Relaxed structures: Au3In3BiSb2

Films of Au3In3BiSb2 with (11-20) faces were cut to different thicknesses. Each has the bulk's composition, and bare surfaces. Indices refer to the conventional cell of the ordered crystal (P3m1). The in-plane lattice was held at the bulk's, and all atoms relaxed.

The (11-20) surface of Au3In3BiSb2 (P3m1), 4.6 Å film, relaxed in PBEsol:
18
Lattice="12.1168 0 0 0 8.021 0 0 0 15.3155" pbc="T T F"
Bi 9.341 3.697 6.214
In 5.064 1.431 6.27
Sb 2.922 4.219 6.325
In 11.024 1.101 6.545
Au 0.135 3.973 6.514
In 1.1 6.763 6.481
Sb 6.824 6.864 6.489
Au 3.97 6.82 6.845
Au 8.086 1.225 7.01
Au 8.086 5.236 8.305
Au 3.97 2.81 8.471
In 1.1 2.753 8.835
Sb 6.824 2.854 8.826
In 11.024 5.112 8.771
Au 0.135 7.983 8.802
Sb 2.922 0.208 8.99
In 5.064 5.442 9.046
Bi 9.341 7.708 9.101

The (11-20) surface of Au3In3BiSb2 (P3m1), 6.9 Å film, relaxed in PBEsol:
27
Lattice="12.1168 0 0 0 8.021 0 0 0 17.6311" pbc="T T F"
Sb 2.865 3.74 6.124
Bi 9.453 3.906 6.246
Sb 6.32 7.58 6.277
In 1.012 6.525 6.37
In 11.09 1.217 6.536
Au 0.16 3.771 6.605
Au 8.249 1.436 6.866
In 4.482 1.522 6.98
Au 3.825 6.05 7.05
In 1.392 2.625 8.816
Sb 6.883 2.865 8.816
Au 4.131 3.709 8.816
Au 8.612 4.9 8.816
In 11.32 5.162 8.816
In 6.093 6.074 8.816
Bi 9.264 7.691 8.816
Sb 2.753 7.81 8.816
Au 0.042 7.984 8.816
Au 3.825 6.05 10.581
In 4.482 1.522 10.651
Au 8.249 1.436 10.765
Au 0.16 3.771 11.026
In 11.09 1.217 11.095
In 1.012 6.525 11.261
Bi 9.453 3.906 11.385
Sb 6.32 7.58 11.354
Sb 2.865 3.74 11.507

The (11-20) surface of Au3In3BiSb2 (P3m1), 9.3 Å film, relaxed in PBEsol:
36
Lattice="12.1168 0 0 0 8.021 0 0 0 19.9466" pbc="T T F"
Bi 9.529 3.746 5.993
In 4.794 1.428 6.363
In 1.049 6.75 6.434
Sb 6.798 6.931 6.442
Sb 3.007 4.073 6.547
In 11.158 1.18 6.567
Au 0.221 3.977 6.603
Au 8.277 1.255 6.711
Au 4.003 6.683 6.838
Au 8.204 5.215 8.145
Sb 6.797 2.775 8.492
In 11.021 5.349 8.643
In 1.029 2.614 8.836
Sb 2.775 0.092 8.851
Au 3.941 2.786 8.926
In 5.375 5.471 8.967
Au 12.027 8.017 8.999
Bi 9.046 7.857 9.105
Bi 9.046 3.846 10.842
Au 12.027 4.007 10.948
In 5.375 1.46 10.98
Au 3.941 6.796 11.02
Sb 2.775 4.102 11.095
In 1.029 6.624 11.111
In 11.021 1.338 11.304
Sb 6.797 6.786 11.455
Au 8.204 1.204 11.802
Au 4.003 2.673 13.109
Au 8.277 5.265 13.236
Au 0.221 7.988 13.343
Sb 3.007 0.063 13.4
In 11.158 5.19 13.38
In 1.049 2.74 13.513
Sb 6.798 2.921 13.504
In 4.794 5.439 13.584
Bi 9.529 7.757 13.953
